Crystal record: Li2FeAlO4 (Pc)

The starting structure is Materials Project mp-772267.

Method
VASP relaxed the atoms and the lattice in PBE+U, with PBE PAW potentials (Li_sv, O, Al, Fe_pv), a 520 eV cutoff, Gaussian smearing of 0.05 eV, U = 5.3 eV on Fe d and 6×4×4 k-points along the computed cell's own vectors. r2SCAN was run once at that geometry, with no U, from the same starting spins. The spins are collinear and spin–orbit coupling is left out, so no moment has an orbital part. An atom's moment is the part within a sphere round it, so the atoms' moments needn't add up to the cell's. In a test, such moments on V to Ni lay typically 0.2 to 0.4 μB from measured ordered moments. In a test, a search of spin orders like the one below ended with antiparallel spins for three in four known antiferromagnets, and with parallel ones for seven in eight ferromagnets.

Computing times, on virtual CPUs of a shared Intel Xeon server
Method | k-points | Work | Runs | Total CPU time
PBE+U (VASP) | 6×4×4 | 1 cell of 16 atoms, relaxed | 3 | 26 min
r2SCAN (VASP) | 6×4×4 | 1 cell of 16 atoms, fixed geometry | 1 | 29 min
A total includes any relaxation, mostly from another method's geometry, and further runs for band edges, spin states, other properties or references, whose cells and meshes can differ.

The PBE+U formation energy is against the pure elements, each relaxed by the same method but with no U on Fe. It includes the fitted corrections of Wang et al. (2021) that the Materials Project uses: −0.687 eV for each O and −2.256 eV for each Fe. In a test on known compounds, such values lay typically 0.05 eV per atom from measured enthalpies, and over 0.18 in one case of ten. It doesn't show whether the crystal is stable against other compounds.

Results
Property | Method and value
Net spin moment of the 16-atom cell | PBE+U gives 10.00 μB, r2SCAN gives 10.00 μB
Formation energy | PBE+U gives −2.512 eV/atom
Volume | PBE+U gives 10.95 Å³ per atom

In PBE+U the state given has parallel spins, and a gap at the computed k-points. Its spins started with sizes of 5 μB on Fe. The crystal was first relaxed from a start with parallel spins, and one other pattern of signs was then tried at that geometry. The first state is the one given. The other had antiparallel spins that cancel, and lay within 1 meV per atom of Fe of it, above or below. So small a difference leaves the true order open. The relaxation kept the symmetry of the atoms and their starting spins. Any distortions of under 0.02 Å were then averaged out.

Structure
The crystal is monoclinic (Pc). Its 16-atom cell in fractional coordinates:
a, b, c = 5.019, 5.455, 8.128 Å; α, β, γ = 90°, 128.06°, 90°
Li 0.2479 0.6717 0.7498
Li 0.4997 0.837 0.502
Li 0.2479 0.3283 0.2498
Li 0.4997 0.163 0.002
O 0.8903 0.1434 0.991
O 0.6713 0.6677 0.7729
O 0.1108 0.3163 0.7301
O 0.3697 0.1816 0.5103
O 0.8903 0.8566 0.491
O 0.6713 0.3323 0.2729
O 0.1108 0.6837 0.2301
O 0.3697 0.8184 0.0103
Al 0.0039 0.8315 0.0002
Al 0.0039 0.1685 0.5002
Fe 0.7543 0.3327 0.7532
Fe 0.7543 0.6673 0.2532

Spin moments in μB, in the same order of atoms:
PBE+U: 0.00 0.00 0.00 0.00 0.13 0.13 0.14 0.14 0.13 0.13 0.14 0.14 0.01 0.01 4.24 4.24
r2SCAN: 0.00 0.00 0.00 0.00 0.17 0.17 0.18 0.18 0.17 0.17 0.18 0.18 0.01 0.01 4.04 4.04